Magnetic moments of LaFe3Sn6 (Pmmn)

The starting structure is that of LaNi3In6 (Pmmn), with Ni replaced by Fe, and In replaced by Sn.

VASP relaxed the atoms and the lattice in PBE, with PBE PAW potentials (Fe_pv, Sn_d, La), a 520 eV cutoff, Gaussian smearing of 0.1 eV and 6×4×2 k-points along the computed cell's own vectors. The spins are collinear and spin–orbit coupling is left out, so no moment has an orbital part. An atom's moment is the part within a sphere round it, so the atoms' moments needn't add up to the cell's. In a test, such moments on V to Ni lay typically 0.2 to 0.4 μB from measured ordered moments. In a test, a search of spin orders like the one below ended with antiparallel spins for three in four known antiferromagnets, and with parallel ones for seven in eight ferromagnets.

Computing times, on virtual CPUs of a shared Intel Xeon server
Method | k-points | Work | Runs | Total CPU time
PBE (VASP) | 6×4×2 | 1 cell of 20 atoms, relaxed | 6 | 66 h
A total includes any relaxation, mostly from another method's geometry, and further runs for band edges, spin states, other properties or references, whose cells and meshes can differ.

The PBE formation energy is against the pure elements, each relaxed by the same method, and has no fitted corrections. In a test on known compounds, such values lay typically 0.05 eV per atom from measured enthalpies, and over 0.18 in one case of ten. It doesn't show whether the crystal is stable against other compounds.

The crystal is orthorhombic, Pmmn (No. 59, origin choice 1), with a = 4.394 Å, b = 7.563 Å, c = 12.618 Å. These and the sites are of the conventional cell, and the computed one has 20 atoms.

Element | Site | Position | Spin moment in PBE (μB)
Fe | 2b | 0, 1/2, 0.4484 | −0.79
Fe | 4e | 0, 0.3306, 0.0703 | 1.60
Sn | 4e | 0, 0.2944, 0.8388 | −0.04
Sn | 4e | 0, 0.2070, 0.5801 | 0.02
Sn | 2b | 0, 1/2, 0.2485 | −0.02
Sn | 2a | 0, 0, 0.0122 | −0.09
La | 2a | 0, 0, 0.3237 | −0.01

Net spin moment of the 20-atom cell: PBE gives 4.35 μB
Formation energy: PBE gives −0.153 eV/atom
Volume: PBE gives 20.97 Å³ per atom

In PBE the state given has antiparallel spins that don't cancel, and no gap or one of under 0.1 eV. Its spins started with sizes of 3 μB on Fe. The crystal was first relaxed from a start with parallel spins, and two other patterns of signs were then tried at that geometry. The first state is the one given. The nearest other had antiparallel spins that cancel, and lay 134 meV per atom of Fe above it. An order that wasn't tried may lie lower. The relaxation kept the symmetry of the atoms and their starting spins. Any distortions of under 0.02 Å were then averaged out.